Relaxed structures: Ni6InSb

In Ni6InSb, one Ni atom in 24 (next to 4 In and 8 Ni) was replaced by Mn or Fe. All runs used one cell of 32 atoms, in which the atoms and the lattice relaxed.

Mn substituting for Ni (next to 4 In and 8 Ni) in Ni6InSb (P4/mmm), 1 in 24, spin-polarized, relaxed in r2SCAN:
{"group": "I4/mmm", "cell": {"a": 7.434, "c": 14.694}, "sites": [["In", "8h", 0.2427, 0.2427, 0.5], ["Mn", "2a", 0, 0, 0], ["Ni", "2b", 0, 0, 0.5], ["Ni", "4c", 0, 0.5, 0], ["Ni", "4d", 0, 0.5, 0.25], ["Ni", "4e", 0, 0, 0.2479], ["Ni", "16n", 0, 0.2497, 0.3715], ["Ni", "16n", 0, 0.2521, 0.1255], ["Sb", "8f", 0.25, 0.25, 0.25]]}

Mn substituting for Ni (next to 4 In and 8 Ni) in Ni6InSb (P4/mmm), 1 in 24, spin-polarized, relaxed in PBEsol:
{"group": "I4/mmm", "cell": {"a": 7.395, "c": 14.656}, "sites": [["In", "8h", 0.2437, 0.2437, 0.5], ["Mn", "2a", 0, 0, 0], ["Ni", "2b", 0, 0, 0.5], ["Ni", "4c", 0, 0.5, 0], ["Ni", "4d", 0, 0.5, 0.25], ["Ni", "4e", 0, 0, 0.2482], ["Ni", "16n", 0, 0.2498, 0.3718], ["Ni", "16n", 0, 0.2511, 0.1251], ["Sb", "8f", 0.25, 0.25, 0.25]]}

Mn substituting for Ni (next to 4 In and 8 Ni) in Ni6InSb (P4/mmm), 1 in 24, spin-polarized, relaxed in r2SCAN+rVV10:
{"group": "I4/mmm", "cell": {"a": 7.405, "c": 14.64}, "sites": [["In", "8h", 0.2428, 0.2428, 0.5], ["Mn", "2a", 0, 0, 0], ["Ni", "2b", 0, 0, 0.5], ["Ni", "4c", 0, 0.5, 0], ["Ni", "4d", 0, 0.5, 0.25], ["Ni", "4e", 0, 0, 0.2479], ["Ni", "16n", 0, 0.2497, 0.3716], ["Ni", "16n", 0, 0.2521, 0.1254], ["Sb", "8f", 0.25, 0.25, 0.25]]}

Fe substituting for Ni (next to 4 In and 8 Ni) in Ni6InSb (P4/mmm), 1 in 24, spin-polarized, relaxed in r2SCAN:
{"group": "I4/mmm", "cell": {"a": 7.42, "c": 14.684}, "sites": [["Fe", "2a", 0, 0, 0], ["In", "8h", 0.2434, 0.2434, 0.5], ["Ni", "2b", 0, 0, 0.5], ["Ni", "4c", 0, 0.5, 0], ["Ni", "4d", 0, 0.5, 0.25], ["Ni", "4e", 0, 0, 0.2481], ["Ni", "16n", 0, 0.2501, 0.3716], ["Ni", "16n", 0, 0.2506, 0.1243], ["Sb", "8f", 0.25, 0.25, 0.25]]}

Fe substituting for Ni (next to 4 In and 8 Ni) in Ni6InSb (P4/mmm), 1 in 24, spin-polarized, relaxed in PBEsol:
{"group": "I4/mmm", "cell": {"a": 7.382, "c": 14.657}, "sites": [["Fe", "2a", 0, 0, 0], ["In", "8h", 0.245, 0.245, 0.5], ["Ni", "2b", 0, 0, 0.5], ["Ni", "4c", 0, 0.5, 0], ["Ni", "4d", 0, 0.5, 0.25], ["Ni", "4e", 0, 0, 0.2486], ["Ni", "16n", 0, 0.25, 0.1247], ["Ni", "16n", 0, 0.2502, 0.3719], ["Sb", "8f", 0.25, 0.25, 0.25]]}

Fe substituting for Ni (next to 4 In and 8 Ni) in Ni6InSb (P4/mmm), 1 in 24, spin-polarized, relaxed in r2SCAN+rVV10:
{"group": "I4/mmm", "cell": {"a": 7.392, "c": 14.629}, "sites": [["Fe", "2a", 0, 0, 0], ["In", "8h", 0.2436, 0.2436, 0.5], ["Ni", "2b", 0, 0, 0.5], ["Ni", "4c", 0, 0.5, 0], ["Ni", "4d", 0, 0.5, 0.25], ["Ni", "4e", 0, 0, 0.2481], ["Ni", "16n", 0, 0.25, 0.3717], ["Ni", "16n", 0, 0.2507, 0.1243], ["Sb", "8f", 0.25, 0.25, 0.25]]}
